Relaxed structures: YSc2Sb3

In YSc2Sb3, every Sb atom was replaced by P or As. Each began in the structure of YSc2Sb3, and the atoms and the lattice relaxed within its symmetry.

YSc2Sb3 (I4/mmm), relaxed in PBEsol (VASP):
{"group": "I4/mmm", "cell": {"a": 4.193, "c": 17.709}, "sites": [["Sb", "2b", 0, 0, 0.5], ["Sb", "4e", 0, 0, 0.1711], ["Sc", "4e", 0, 0, 0.3345], ["Y", "2a", 0, 0, 0]]}

YSc2Sb3 (I4/mmm), relaxed in vdW-DF3-opt1 (Quantum ESPRESSO):
{"group": "I4/mmm", "cell": {"a": 4.2, "c": 17.738}, "sites": [["Sb", "2b", 0, 0, 0.5], ["Sb", "4e", 0, 0, 0.1711], ["Sc", "4e", 0, 0, 0.3343], ["Y", "2a", 0, 0, 0]]}

YSc2Sb3 (I4/mmm), relaxed in vdW-DF-cx (SIESTA):
{"group": "I4/mmm", "cell": {"a": 4.212, "c": 17.784}, "sites": [["Sb", "2b", 0, 0, 0.5], ["Sb", "4e", 0, 0, 0.1708], ["Sc", "4e", 0, 0, 0.3344], ["Y", "2a", 0, 0, 0]]}

YSc2P3 (I4/mmm), relaxed in r2SCAN (VASP):
{"group": "I4/mmm", "cell": {"a": 3.866, "c": 16.311}, "sites": [["P", "2b", 0, 0, 0.5], ["P", "4e", 0, 0, 0.1709], ["Sc", "4e", 0, 0, 0.3322], ["Y", "2a", 0, 0, 0]]}

YSc2P3 (I4/mmm), relaxed in vdW-DF-cx (SIESTA):
{"group": "I4/mmm", "cell": {"a": 3.828, "c": 16.145}, "sites": [["P", "2b", 0, 0, 0.5], ["P", "4e", 0, 0, 0.1708], ["Sc", "4e", 0, 0, 0.3328], ["Y", "2a", 0, 0, 0]]}

YSc2As3 (I4/mmm), relaxed in vdW-DF3-opt1 (Quantum ESPRESSO):
{"group": "I4/mmm", "cell": {"a": 3.934, "c": 16.604}, "sites": [["As", "2b", 0, 0, 0.5], ["As", "4e", 0, 0, 0.1709], ["Sc", "4e", 0, 0, 0.3331], ["Y", "2a", 0, 0, 0]]}

YSc2As3 (I4/mmm), relaxed in vdW-DF-cx (SIESTA):
{"group": "I4/mmm", "cell": {"a": 3.942, "c": 16.628}, "sites": [["As", "2b", 0, 0, 0.5], ["As", "4e", 0, 0, 0.1707], ["Sc", "4e", 0, 0, 0.3332], ["Y", "2a", 0, 0, 0]]}

YSc2As3 (I4/mmm), held on the lattice of YSc2Sb3, relaxed in PBEsol (VASP):
{"group": "I4/mmm", "cell": {"a": 4.193, "c": 17.709}, "sites": [["As", "2b", 0, 0, 0.5], ["As", "4e", 0, 0, 0.1712], ["Sc", "4e", 0, 0, 0.3303], ["Y", "2a", 0, 0, 0]]}

YSc2As3 (I4/mmm), held on the lattice of YSc2Sb3, relaxed in r2SCAN (VASP):
{"group": "I4/mmm", "cell": {"a": 4.255, "c": 17.968}, "sites": [["As", "2b", 0, 0, 0.5], ["As", "4e", 0, 0, 0.1715], ["Sc", "4e", 0, 0, 0.329], ["Y", "2a", 0, 0, 0]]}

YSc2As3 (I4/mmm), held on the lattice of YSc2Sb3, relaxed in vdW-DF-cx (SIESTA):
{"group": "I4/mmm", "cell": {"a": 4.212, "c": 17.784}, "sites": [["As", "2b", 0, 0, 0.5], ["As", "4e", 0, 0, 0.1709], ["Sc", "4e", 0, 0, 0.3303], ["Y", "2a", 0, 0, 0]]}
